Computed properties of SrLa3Ag2Zn2 (Cm)

SrLa3Ag2Zn2 was derived from Sr2AgZn (Amm2) by replacing 75% of the Sr by La in an ordered pattern.

We optimised the atoms and lattice with plane-wave PBEsol in our DFT code, keeping the symmetry. For comparison we relaxed it with the hybrid HSE06 (our DFT code) and the machine-learned potential PET-MAD-S 1.6.

Computing times, on virtual CPUs of a shared AMD EPYC server
Method | k-points | One run
PBEsol (our DFT code) | 7×6×6 | 1.8 min on 1 CPU
HSE06 (our DFT code) | 6×5×5 | 1.9 min on 6 CPUs
PET-MAD-S 1.6 | n/a | under 1 s on 1 CPU
One run is the wall time to compute the 8-atom cell from scratch, at fixed geometry with those k-points, plus any analysis of its bands, orbitals and charges, which differs between methods.

HSE06 tends to make a metal's bands too wide and its moments too large, so a GGA is often nearer to measurement. The density of states is a broadened average over interpolated bands, and can be 20% or more from the value at the Fermi level itself.

The crystal is monoclinic (Cm). Its primitive cell in POSCAR format:
SrLa3Ag2Zn2
1.0
0 -2.1232 -5.9375
-4.734 3.862 0.1293
4.734 3.862 0.1293
Zn La Sr Ag
2 3 1 2
Direct
0.1288 0.4758 0.9758
0.1447 0.0776 0.5776
0.004 0.966 0.0114
0.004 0.5114 0.466
0.5846 0.4097 0.9097
0.5752 0.9088 0.4088
0.42 0.8595 0.8614
0.42 0.3614 0.3595

Method | Formation energy (eV/atom) | Volume per atom (Å³) | Bulk modulus (GPa) | Density of states within 0.4 eV of E_F (states/eV per atom)
PBEsol | −0.210 | 26.81 | n/a | 0.95
HSE06 | −0.247 | 28.98 | n/a | 0.68
PET-MAD-S 1.6 | −0.281 | 28.34 | 38 | n/a

It has no band gap in PBEsol, and the states at the Fermi level are mainly La d. It has none in HSE06 either. BEEF-vdW in the program VASP has no result, as its relaxation didn't settle in 14 steps. r2SCAN in our DFT code has no result, as its relaxation didn't settle in 14 steps.

At 0 K, PET-MAD-S 1.6 finds no imaginary vibration in a supercell of 64 atoms.